Relaxed structures: LiSbS2

Hydrostatic pressure was applied to LiSbS2. The atoms and the lattice relaxed at each pressure.

LiSbS2 (Pmmm), at 2 GPa, relaxed in PBEsol (VASP):
{"group": "Pmmm", "cell": {"a": 3.411, "b": 3.552, "c": 6.944}, "sites": [["Li", "1d", 0.5, 0, 0.5], ["S", "2q", 0, 0, 0.2648], ["Sb", "1e", 0, 0.5, 0]]}

LiSbS2 (Pmmm), at 4 GPa, relaxed in PBEsol (VASP):
{"group": "Pmmm", "cell": {"a": 3.35, "b": 3.508, "c": 6.904}, "sites": [["Li", "1d", 0.5, 0, 0.5], ["S", "2q", 0, 0, 0.266], ["Sb", "1e", 0, 0.5, 0]]}

LiSbS2 (Pmmm), at 8 GPa, relaxed in PBEsol (VASP):
{"group": "Pmmm", "cell": {"a": 3.257, "b": 3.434, "c": 6.837}, "sites": [["Li", "1d", 0.5, 0, 0.5], ["S", "2q", 0, 0, 0.2679], ["Sb", "1e", 0, 0.5, 0]]}
